Relaxed structures: Si3GeSn2

Films of Si3GeSn2 with (100) faces were cut to different thicknesses. Hydrogen caps every broken bond. Indices refer to the conventional cell of the ordered crystal (Imm2). The in-plane lattice was held at the bulk's, and all atoms relaxed.

Si3GeSn2 (Imm2), relaxed in PBEsol (GPAW):
{"group": "Imm2", "cell": {"a": 4.084, "b": 4.14, "c": 17.625}, "sites": [["Ge", "2b", 0, 0.5, 0.8386], ["Si", "2a", 0, 0, 0.2622], ["Si", "2a", 0, 0, 0.9141], ["Si", "2b", 0, 0.5, 0.4863], ["Sn", "2a", 0, 0, 0.5725], ["Sn", "2b", 0, 0.5, 0.1764]]}

The (100) surface of Si3GeSn2 (Imm2), 4.1 Å film, hydrogen-capped, relaxed in PBEsol (GPAW):
24
Lattice="17.6239 0 0 0 4.1404 0 0 0 17.647" pbc="T T F"
H 2.345 0 6.32
H 10.856 2.07 6.278
H 14.204 0 6.457
H 16.632 2.07 6.492
H 8.15 0 6.821
H 5.043 2.07 6.786
Sn 1.36 0 7.736
Si 13.345 0 7.697
Sn 11.848 2.07 7.69
Si 17.484 2.07 7.737
Si 7.267 0 8.044
Ge 5.971 2.07 8.045
Ge 14.783 0 9.601
Si 16.079 2.07 9.603
Si 8.672 0 9.91
Sn 10.172 2.07 9.911
Sn 3.036 0 9.957
Si 4.533 2.07 9.95
H 16.962 2.07 10.826
H 13.855 0 10.861
H 7.82 0 11.155
H 5.392 2.07 11.19
H 11.157 2.07 11.327
H 2.044 0 11.369

The (100) surface of Si3GeSn2 (Imm2), 6.1 Å film, hydrogen-capped, relaxed in PBEsol (GPAW):
30
Lattice="17.6239 0 0 0 4.1404 0 0 0 19.6872" pbc="T T F"
H 2.069 0 6.181
H 11.089 2.07 6.178
H 5.073 2.07 6.645
H 8.192 0 6.723
H 14.394 0 6.688
H 16.413 2.07 6.729
Sn 1.253 0 7.703
Sn 11.936 2.07 7.683
Si 13.429 0 7.849
Si 7.289 0 7.934
Ge 5.987 2.07 7.916
Si 17.382 2.07 7.887
Sn 3.046 0 9.844
Si 8.643 0 9.844
Ge 14.758 0 9.844
Si 4.565 2.07 9.844
Sn 10.168 2.07 9.844
Si 16.096 2.07 9.844
Si 7.289 0 11.753
Si 13.429 0 11.838
Ge 5.987 2.07 11.771
Si 17.382 2.07 11.8
Sn 1.253 0 11.984
Sn 11.936 2.07 12.005
H 8.192 0 12.964
H 14.394 0 12.999
H 5.073 2.07 13.042
H 16.413 2.07 12.959
H 2.069 0 13.506
H 11.089 2.07 13.509

The (100) surface of Si3GeSn2 (Imm2), 8.2 Å film, hydrogen-capped, relaxed in PBEsol (GPAW):
36
Lattice="17.6239 0 0 0 4.1404 0 0 0 21.7273" pbc="T T F"
H 1.85 0 6.081
H 11.26 2.07 6.116
H 5.11 2.07 6.6
H 8.238 0 6.725
H 14.507 0 6.809
H 16.264 2.07 6.856
Sn 1.149 0 7.659
Sn 12.013 2.07 7.67
Si 7.311 0 7.918
Si 13.495 0 7.931
Ge 6.016 2.07 7.878
Si 17.295 2.07 7.96
Sn 3.036 0 9.712
Si 8.654 0 9.836
Si 4.555 2.07 9.776
Sn 10.18 2.07 9.772
Ge 14.752 0 9.982
Si 16.098 2.07 9.981
Si 7.286 0 11.747
Ge 5.94 2.07 11.745
Si 17.466 2.07 11.891
Sn 1.368 0 11.955
Si 13.367 0 11.951
Sn 11.848 2.07 12.015
Si 8.483 0 13.767
Ge 14.828 0 13.849
Si 4.684 2.07 13.796
Si 16.123 2.07 13.809
Sn 3.201 0 14.057
Sn 9.961 2.07 14.069
H 7.452 0 14.871
H 5.695 2.07 14.919
H 17.05 2.07 15.002
H 13.922 0 15.127
H 2.448 0 15.611
H 10.662 2.07 15.646
